Relaxed structures: CdMg3O4

In CdMg3O4, every Cd atom was replaced by Sn or Hg. Each began in the structure of CdMg3O4, and the atoms and the lattice relaxed within its symmetry.

CdMg3O4 (P-4m2), relaxed in HSE06 (our DFT code):
{"group": "P-4m2", "cell": {"a": 3.309, "c": 9.4}, "sites": [["Cd", "1d", 0, 0, 0.5], ["Mg", "1a", 0, 0, 0], ["Mg", "2f", 0.5, 0.5, 0.2337], ["O", "2g", 0, 0.5, 0.1166], ["O", "2g", 0, 0.5, 0.6512]]}

CdMg3O4 (P-4m2), relaxed in AM05 (VASP):
{"group": "P-4m2", "cell": {"a": 3.32, "c": 9.421}, "sites": [["Cd", "1d", 0, 0, 0.5], ["Mg", "1a", 0, 0, 0], ["Mg", "2f", 0.5, 0.5, 0.234], ["O", "2g", 0, 0.5, 0.1167], ["O", "2g", 0, 0.5, 0.6517]]}

CdMg3O4 (P-4m2), relaxed in r2SCAN+rVV10 (our DFT code):
{"group": "P-4m2", "cell": {"a": 3.292, "c": 9.426}, "sites": [["Cd", "1d", 0, 0, 0.5], ["Mg", "1a", 0, 0, 0], ["Mg", "2f", 0.5, 0.5, 0.2336], ["O", "2g", 0, 0.5, 0.1166], ["O", "2g", 0, 0.5, 0.6519]]}

CdMg3O4 (P-4m2), relaxed in r2SCAN-L (VASP):
{"group": "P-4m2", "cell": {"a": 3.305, "c": 9.419}, "sites": [["Cd", "1d", 0, 0, 0.5], ["Mg", "1a", 0, 0, 0], ["Mg", "2f", 0.5, 0.5, 0.2319], ["O", "2g", 0, 0.5, 0.1157], ["O", "2g", 0, 0.5, 0.6545]]}

CdMg3O4 (P-4m2), relaxed in HSEsol+SOC (our DFT code):
{"group": "P-4m2", "cell": {"a": 3.287, "c": 9.326}, "sites": [["Cd", "1d", 0, 0, 0.5], ["Mg", "1a", 0, 0, 0], ["Mg", "2f", 0.5, 0.5, 0.2343], ["O", "2g", 0, 0.5, 0.1169], ["O", "2g", 0, 0.5, 0.6504]]}

CdMg3O4 (P-4m2), relaxed in optB88-vdW (SIESTA):
{"group": "P-4m2", "cell": {"a": 3.356, "c": 9.523}, "sites": [["Cd", "1d", 0, 0, 0.5], ["Mg", "1a", 0, 0, 0], ["Mg", "2f", 0.5, 0.5, 0.2336], ["O", "2g", 0, 0.5, 0.1165], ["O", "2g", 0, 0.5, 0.6522]]}

SnMg3O4 (P-4m2), unstable to distortion according to a learned potential, relaxed in HSE06 (our DFT code):
{"group": "P-4m2", "cell": {"a": 3.316, "c": 9.826}, "sites": [["Mg", "1a", 0, 0, 0], ["Mg", "2f", 0.5, 0.5, 0.2226], ["O", "2g", 0, 0.5, 0.1112], ["O", "2g", 0, 0.5, 0.6649], ["Sn", "1d", 0, 0, 0.5]]}

SnMg3O4 (P-4m2), unstable to distortion according to a learned potential, relaxed in PBEsol (our DFT code):
{"group": "P-4m2", "cell": {"a": 3.321, "c": 9.819}, "sites": [["Mg", "1a", 0, 0, 0], ["Mg", "2f", 0.5, 0.5, 0.2233], ["O", "2g", 0, 0.5, 0.1116], ["O", "2g", 0, 0.5, 0.6644], ["Sn", "1d", 0, 0, 0.5]]}

SnMg3O4 (P-4m2), unstable to distortion according to a learned potential, relaxed in r2SCAN (our DFT code):
{"group": "P-4m2", "cell": {"a": 3.305, "c": 9.872}, "sites": [["Mg", "1a", 0, 0, 0], ["Mg", "2f", 0.5, 0.5, 0.2229], ["O", "2g", 0, 0.5, 0.1114], ["O", "2g", 0, 0.5, 0.6653], ["Sn", "1d", 0, 0, 0.5]]}

SnMg3O4 (P-4m2), unstable to distortion according to a learned potential, relaxed in AM05 (VASP):
{"group": "P-4m2", "cell": {"a": 3.325, "c": 9.837}, "sites": [["Mg", "1a", 0, 0, 0], ["Mg", "2f", 0.5, 0.5, 0.2232], ["O", "2g", 0, 0.5, 0.1115], ["O", "2g", 0, 0.5, 0.6647], ["Sn", "1d", 0, 0, 0.5]]}

SnMg3O4 (P-4m2), unstable to distortion according to a learned potential, relaxed in r2SCAN+rVV10 (our DFT code):
{"group": "P-4m2", "cell": {"a": 3.292, "c": 9.868}, "sites": [["Mg", "1a", 0, 0, 0], ["Mg", "2f", 0.5, 0.5, 0.223], ["O", "2g", 0, 0.5, 0.1115], ["O", "2g", 0, 0.5, 0.6651], ["Sn", "1d", 0, 0, 0.5]]}

SnMg3O4 (P-4m2), unstable to distortion according to a learned potential, relaxed in HSEsol+SOC (our DFT code):
{"group": "P-4m2", "cell": {"a": 3.289, "c": 9.779}, "sites": [["Mg", "1a", 0, 0, 0], ["Mg", "2f", 0.5, 0.5, 0.2232], ["O", "2g", 0, 0.5, 0.1115], ["O", "2g", 0, 0.5, 0.6641], ["Sn", "1d", 0, 0, 0.5]]}

SnMg3O4 (P-4m2), unstable to distortion according to a learned potential, relaxed in optB88-vdW (SIESTA):
{"group": "P-4m2", "cell": {"a": 3.385, "c": 9.903}, "sites": [["Mg", "1a", 0, 0, 0], ["Mg", "2f", 0.5, 0.5, 0.2211], ["O", "2g", 0, 0.5, 0.1103], ["O", "2g", 0, 0.5, 0.6675], ["Sn", "1d", 0, 0, 0.5]]}

HgMg3O4 (P-4m2), relaxed in PBEsol (our DFT code):
{"group": "P-4m2", "cell": {"a": 3.32, "c": 9.545}, "sites": [["Hg", "1d", 0, 0, 0.5], ["Mg", "1a", 0, 0, 0], ["Mg", "2f", 0.5, 0.5, 0.2304], ["O", "2g", 0, 0.5, 0.1148], ["O", "2g", 0, 0.5, 0.6593]]}

HgMg3O4 (P-4m2), relaxed in r2SCAN (our DFT code):
{"group": "P-4m2", "cell": {"a": 3.306, "c": 9.605}, "sites": [["Hg", "1d", 0, 0, 0.5], ["Mg", "1a", 0, 0, 0], ["Mg", "2f", 0.5, 0.5, 0.2293], ["O", "2g", 0, 0.5, 0.1143], ["O", "2g", 0, 0.5, 0.6606]]}

HgMg3O4 (P-4m2), relaxed in AM05 (VASP):
{"group": "P-4m2", "cell": {"a": 3.331, "c": 9.549}, "sites": [["Hg", "1d", 0, 0, 0.5], ["Mg", "1a", 0, 0, 0], ["Mg", "2f", 0.5, 0.5, 0.2297], ["O", "2g", 0, 0.5, 0.1144], ["O", "2g", 0, 0.5, 0.6602]]}

HgMg3O4 (P-4m2), relaxed in r2SCAN+rVV10 (our DFT code):
{"group": "P-4m2", "cell": {"a": 3.294, "c": 9.598}, "sites": [["Hg", "1d", 0, 0, 0.5], ["Mg", "1a", 0, 0, 0], ["Mg", "2f", 0.5, 0.5, 0.2294], ["O", "2g", 0, 0.5, 0.1144], ["O", "2g", 0, 0.5, 0.6604]]}

HgMg3O4 (P-4m2), relaxed in r2SCAN-L (VASP):
{"group": "P-4m2", "cell": {"a": 3.311, "c": 9.603}, "sites": [["Hg", "1d", 0, 0, 0.5], ["Mg", "1a", 0, 0, 0], ["Mg", "2f", 0.5, 0.5, 0.2271], ["O", "2g", 0, 0.5, 0.1131], ["O", "2g", 0, 0.5, 0.6639]]}

HgMg3O4 (P-4m2), relaxed in HSEsol+SOC (our DFT code):
{"group": "P-4m2", "cell": {"a": 3.292, "c": 9.448}, "sites": [["Hg", "1d", 0, 0, 0.5], ["Mg", "1a", 0, 0, 0], ["Mg", "2f", 0.5, 0.5, 0.2308], ["O", "2g", 0, 0.5, 0.1151], ["O", "2g", 0, 0.5, 0.6576]]}

HgMg3O4 (P-4m2), relaxed in optB88-vdW (SIESTA):
{"group": "P-4m2", "cell": {"a": 3.36, "c": 9.689}, "sites": [["Hg", "1d", 0, 0, 0.5], ["Mg", "1a", 0, 0, 0], ["Mg", "2f", 0.5, 0.5, 0.2295], ["O", "2g", 0, 0.5, 0.1143], ["O", "2g", 0, 0.5, 0.6606]]}
